Relaxed structures: BaSrPdAg

One point defect at a time was put into BaSrPdAg: Sr vacancy; Ag vacancy; Ba vacancy. The perfect cell has 32 atoms. Its lattice was held, and the atoms relaxed.

BaSrPdAg (F-43m), relaxed in SOGGA (VASP):
{"group": "F-43m", "cell": {"a": 7.612}, "sites": [["Ag", "4c", 0.25, 0.25, 0.25], ["Ba", "4a", 0, 0, 0], ["Pd", "4d", 0.25, 0.25, 0.75], ["Sr", "4b", 0, 0, 0.5]]}

BaSrPdAg (F-43m), relaxed in r2SCAN+SOC (our DFT code):
{"group": "F-43m", "cell": {"a": 7.781}, "sites": [["Ag", "4c", 0.25, 0.25, 0.25], ["Ba", "4a", 0, 0, 0], ["Pd", "4d", 0.25, 0.25, 0.75], ["Sr", "4b", 0, 0, 0.5]]}

BaSrPdAg (F-43m), relaxed in rev-vdW-DF2 (CP2K):
{"group": "F-43m", "cell": {"a": 7.808}, "sites": [["Ag", "4c", 0.25, 0.25, 0.25], ["Ba", "4a", 0, 0, 0], ["Pd", "4d", 0.25, 0.25, 0.75], ["Sr", "4b", 0, 0, 0.5]]}

A neutral Sr vacancy in BaSrPdAg (F-43m), 32-atom cell, relaxed in r2SCAN (our DFT code):
{"group": "F-43m", "cell": {"a": 15.566}, "sites": [["Ag", "16e", 0.1168, 0.1168, 0.8832], ["Ag", "16e", 0.1275, 0.1275, 0.3725], ["Ba", "4a", 0, 0, 0], ["Ba", "4b", 0, 0, 0.5], ["Ba", "24g", 0.0169, 0.25, 0.75], ["Pd", "16e", 0.1148, 0.1148, 0.6148], ["Pd", "16e", 0.1244, 0.1244, 0.1244], ["Sr", "4c", 0.25, 0.25, 0.25], ["Sr", "24f", 0, 0, 0.2518]]}

A neutral Sr vacancy in BaSrPdAg (F-43m), 32-atom cell, relaxed in PBEsol (our DFT code):
{"group": "F-43m", "cell": {"a": 15.291}, "sites": [["Ag", "16e", 0.1171, 0.1171, 0.8829], ["Ag", "16e", 0.1272, 0.1272, 0.3728], ["Ba", "4a", 0, 0, 0], ["Ba", "4b", 0, 0, 0.5], ["Ba", "24g", 0.0163, 0.25, 0.75], ["Pd", "16e", 0.115, 0.115, 0.615], ["Pd", "16e", 0.1245, 0.1245, 0.1245], ["Sr", "4c", 0.25, 0.25, 0.25], ["Sr", "24f", 0, 0, 0.2516]]}

A neutral Sr vacancy in BaSrPdAg (F-43m), 32-atom cell, relaxed in SOGGA (VASP):
{"group": "F-43m", "cell": {"a": 15.224}, "sites": [["Ag", "16e", 0.1172, 0.1172, 0.8828], ["Ag", "16e", 0.1268, 0.1268, 0.3732], ["Ba", "4a", 0, 0, 0], ["Ba", "4b", 0, 0, 0.5], ["Ba", "24g", 0.0161, 0.25, 0.75], ["Pd", "16e", 0.1152, 0.1152, 0.6152], ["Pd", "16e", 0.1243, 0.1243, 0.1243], ["Sr", "4c", 0.25, 0.25, 0.25], ["Sr", "24f", 0, 0, 0.2515]]}

A neutral Sr vacancy in BaSrPdAg (F-43m), 32-atom cell, relaxed in r2SCAN+SOC (our DFT code):
{"group": "F-43m", "cell": {"a": 15.562}, "sites": [["Ag", "16e", 0.1166, 0.1166, 0.8834], ["Ag", "16e", 0.1275, 0.1275, 0.3725], ["Ba", "4a", 0, 0, 0], ["Ba", "4b", 0, 0, 0.5], ["Ba", "24g", 0.0172, 0.25, 0.75], ["Pd", "16e", 0.1147, 0.1147, 0.6147], ["Pd", "16e", 0.1244, 0.1244, 0.1244], ["Sr", "4c", 0.25, 0.25, 0.25], ["Sr", "24f", 0, 0, 0.2519]]}

A neutral Ag vacancy in BaSrPdAg (F-43m), 32-atom cell, relaxed in r2SCAN (our DFT code):
{"group": "F-43m", "cell": {"a": 15.566}, "sites": [["Ag", "4b", 0, 0, 0.5], ["Ag", "24g", 0.0014, 0.25, 0.25], ["Ba", "16e", 0.1213, 0.1213, 0.1213], ["Ba", "16e", 0.1243, 0.1243, 0.6243], ["Pd", "4c", 0.25, 0.25, 0.25], ["Pd", "4d", 0.25, 0.25, 0.75], ["Pd", "24f", 0, 0, 0.2505], ["Sr", "16e", 0.1265, 0.1265, 0.3735], ["Sr", "16e", 0.1273, 0.1273, 0.8727]]}

A neutral Ag vacancy in BaSrPdAg (F-43m), 32-atom cell, relaxed in PBEsol (our DFT code):
{"group": "F-43m", "cell": {"a": 15.291}, "sites": [["Ag", "4b", 0, 0, 0.5], ["Ag", "24g", 0.0016, 0.25, 0.25], ["Ba", "16e", 0.1212, 0.1212, 0.1212], ["Ba", "16e", 0.1245, 0.1245, 0.6245], ["Pd", "4c", 0.25, 0.25, 0.25], ["Pd", "4d", 0.25, 0.25, 0.75], ["Pd", "24f", 0, 0, 0.251], ["Sr", "16e", 0.1264, 0.1264, 0.3736], ["Sr", "16e", 0.1274, 0.1274, 0.8726]]}

A neutral Ag vacancy in BaSrPdAg (F-43m), 32-atom cell, relaxed in SOGGA (VASP):
{"group": "F-43m", "cell": {"a": 15.224}, "sites": [["Ag", "4b", 0, 0, 0.5], ["Ag", "24g", 0.0016, 0.25, 0.25], ["Ba", "16e", 0.1213, 0.1213, 0.1213], ["Ba", "16e", 0.1247, 0.1247, 0.6247], ["Pd", "4c", 0.25, 0.25, 0.25], ["Pd", "4d", 0.25, 0.25, 0.75], ["Pd", "24f", 0, 0, 0.252], ["Sr", "16e", 0.1262, 0.1262, 0.3738], ["Sr", "16e", 0.127, 0.127, 0.873]]}

A neutral Ag vacancy in BaSrPdAg (F-43m), 32-atom cell, relaxed in r2SCAN+SOC (our DFT code):
{"group": "F-43m", "cell": {"a": 15.562}, "sites": [["Ag", "4b", 0, 0, 0.5], ["Ag", "24g", 0.0014, 0.25, 0.25], ["Ba", "16e", 0.1213, 0.1213, 0.1213], ["Ba", "16e", 0.1243, 0.1243, 0.6243], ["Pd", "4c", 0.25, 0.25, 0.25], ["Pd", "4d", 0.25, 0.25, 0.75], ["Pd", "24f", 0, 0, 0.2505], ["Sr", "16e", 0.1266, 0.1266, 0.3734], ["Sr", "16e", 0.1274, 0.1274, 0.8726]]}

A neutral Ba vacancy in BaSrPdAg (F-43m), 32-atom cell, relaxed in r2SCAN (our DFT code):
{"group": "F-43m", "cell": {"a": 15.566}, "sites": [["Ag", "16e", 0.1233, 0.1233, 0.3767], ["Ag", "16e", 0.1298, 0.1298, 0.8702], ["Ba", "4b", 0, 0, 0.5], ["Ba", "24g", 0.0013, 0.25, 0.25], ["Pd", "16e", 0.1265, 0.1265, 0.6265], ["Pd", "16e", 0.1324, 0.1324, 0.1324], ["Sr", "4c", 0.25, 0.25, 0.25], ["Sr", "4d", 0.25, 0.25, 0.75], ["Sr", "24f", 0, 0, 0.2295]]}

A neutral Ba vacancy in BaSrPdAg (F-43m), 32-atom cell, relaxed in PBEsol (our DFT code):
{"group": "F-43m", "cell": {"a": 15.291}, "sites": [["Ag", "16e", 0.1235, 0.1235, 0.3765], ["Ag", "16e", 0.1289, 0.1289, 0.8711], ["Ba", "4b", 0, 0, 0.5], ["Ba", "24g", 0.0011, 0.25, 0.25], ["Pd", "16e", 0.1255, 0.1255, 0.6255], ["Pd", "16e", 0.1322, 0.1322, 0.1322], ["Sr", "4c", 0.25, 0.25, 0.25], ["Sr", "4d", 0.25, 0.25, 0.75], ["Sr", "24f", 0, 0, 0.2326]]}

A neutral Ba vacancy in BaSrPdAg (F-43m), 32-atom cell, relaxed in SOGGA (VASP):
{"group": "F-43m", "cell": {"a": 15.224}, "sites": [["Ag", "16e", 0.1236, 0.1236, 0.3764], ["Ag", "16e", 0.1283, 0.1283, 0.8717], ["Ba", "4b", 0, 0, 0.5], ["Ba", "24g", 0.0009, 0.25, 0.25], ["Pd", "16e", 0.1251, 0.1251, 0.6251], ["Pd", "16e", 0.132, 0.132, 0.132], ["Sr", "4c", 0.25, 0.25, 0.25], ["Sr", "4d", 0.25, 0.25, 0.75], ["Sr", "24f", 0, 0, 0.234]]}

A neutral Ba vacancy in BaSrPdAg (F-43m), 32-atom cell, relaxed in r2SCAN+SOC (our DFT code):
{"group": "F-43m", "cell": {"a": 15.562}, "sites": [["Ag", "16e", 0.1233, 0.1233, 0.3767], ["Ag", "16e", 0.1302, 0.1302, 0.8698], ["Ba", "4b", 0, 0, 0.5], ["Ba", "24g", 0.0013, 0.25, 0.25], ["Pd", "16e", 0.1266, 0.1266, 0.6266], ["Pd", "16e", 0.1326, 0.1326, 0.1326], ["Sr", "4c", 0.25, 0.25, 0.25], ["Sr", "4d", 0.25, 0.25, 0.75], ["Sr", "24f", 0, 0, 0.229]]}

A neutral Ba vacancy in BaSrPdAg (F-43m), 32-atom cell, relaxed in rev-vdW-DF2 (CP2K):
{"group": "F-43m", "cell": {"a": 15.616}, "sites": [["Ag", "16e", 0.1232, 0.1232, 0.3768], ["Ag", "16e", 0.1294, 0.1294, 0.8706], ["Ba", "4b", 0, 0, 0.5], ["Ba", "24g", 0.0011, 0.25, 0.25], ["Pd", "16e", 0.1261, 0.1261, 0.6261], ["Pd", "16e", 0.1319, 0.1319, 0.1319], ["Sr", "4c", 0.25, 0.25, 0.25], ["Sr", "4d", 0.25, 0.25, 0.75], ["Sr", "24f", 0, 0, 0.2296]]}
